Relaxed structures: IrIn2

Films of IrIn2 with (110) faces were cut to different thicknesses. Each has the bulk's composition, and bare surfaces. The in-plane lattice was held at the bulk's, and all atoms relaxed.

The (110) surface of IrIn2 (Fm-3m), 4.5 Å film, relaxed in r2SCAN:
6
Lattice="4.4919 0 0 0 6.3525 0 0 0 15.2354" pbc="T T F"
In 0 1.673 6.447
In 0 4.68 6.447
Ir 2.246 3.176 6.74
Ir 0 0 8.495
In 2.246 1.503 8.788
In 2.246 4.849 8.788

The (110) surface of IrIn2 (Fm-3m), 4.5 Å film, relaxed in PBEsol:
6
Lattice="4.4707 0 0 0 6.3225 0 0 0 15.2354" pbc="T T F"
In 0 1.661 6.452
In 0 4.662 6.452
Ir 2.235 3.161 6.733
Ir 0 0 8.503
In 2.235 1.5 8.784
In 2.235 4.822 8.784

The (110) surface of IrIn2 (Fm-3m), 6.7 Å film, relaxed in r2SCAN:
9
Lattice="4.4919 0 0 0 6.3525 0 0 0 17.4709" pbc="T T F"
In 0 1.635 6.503
In 0 4.718 6.503
Ir 2.246 3.176 6.571
Ir 0 0 8.735
In 2.246 1.601 8.735
In 2.246 4.752 8.735
Ir 2.246 3.176 10.9
In 0 1.635 10.968
In 0 4.718 10.968

The (110) surface of IrIn2 (Fm-3m), 6.7 Å film, relaxed in PBEsol:
9
Lattice="4.4707 0 0 0 6.3225 0 0 0 17.4709" pbc="T T F"
In 0 1.626 6.513
In 0 4.696 6.513
Ir 2.235 3.161 6.578
Ir 0 0 8.735
In 2.235 1.591 8.735
In 2.235 4.731 8.735
Ir 2.235 3.161 10.893
In 0 1.626 10.958
In 0 4.696 10.958

The (110) surface of IrIn2 (Fm-3m), 8.9 Å film, relaxed in r2SCAN:
12
Lattice="4.4919 0 0 0 6.3525 0 0 0 19.7063" pbc="T T F"
In 0 1.653 6.476
In 0 4.7 6.476
Ir 2.246 3.176 6.61
Ir 0 0 8.638
In 2.246 1.607 8.777
In 2.246 4.745 8.777
In 0 1.569 10.929
In 0 4.784 10.929
Ir 2.246 3.176 11.069
Ir 0 0 13.097
In 2.246 1.524 13.23
In 2.246 4.829 13.23

The (110) surface of IrIn2 (Fm-3m), 8.9 Å film, relaxed in PBEsol:
12
Lattice="4.4707 0 0 0 6.3225 0 0 0 19.7063" pbc="T T F"
In 0 1.644 6.49
In 0 4.679 6.49
Ir 2.235 3.161 6.621
Ir 0 0 8.646
In 2.235 1.599 8.782
In 2.235 4.724 8.782
In 0 1.563 10.924
In 0 4.76 10.924
Ir 2.235 3.161 11.061
Ir 0 0 13.086
In 2.235 1.518 13.217
In 2.235 4.805 13.217

The (110) surface of IrIn2 (Fm-3m), 11.2 Å film, relaxed in r2SCAN:
15
Lattice="4.4919 0 0 0 6.3525 0 0 0 21.9417" pbc="T T F"
In 0 1.648 6.485
In 0 4.705 6.485
Ir 2.246 3.176 6.59
Ir 0 0 8.669
In 2.246 1.587 8.747
In 2.246 4.765 8.747
In 0 1.566 10.971
Ir 2.246 3.176 10.971
In 0 4.787 10.971
In 2.246 1.587 13.195
In 2.246 4.765 13.195
Ir 0 0 13.272
Ir 2.246 3.176 15.351
In 0 1.648 15.457
In 0 4.705 15.457

The (110) surface of IrIn2 (Fm-3m), 11.2 Å film, relaxed in PBEsol:
15
Lattice="4.4707 0 0 0 6.3225 0 0 0 21.9417" pbc="T T F"
In 0 1.638 6.504
In 0 4.684 6.504
Ir 2.235 3.161 6.607
Ir 0 0 8.683
In 2.235 1.579 8.758
In 2.235 4.743 8.758
In 0 1.559 10.971
Ir 2.235 3.161 10.971
In 0 4.763 10.971
In 2.235 1.579 13.184
In 2.235 4.743 13.184
Ir 0 0 13.259
Ir 2.235 3.161 15.335
In 0 1.638 15.438
In 0 4.684 15.438
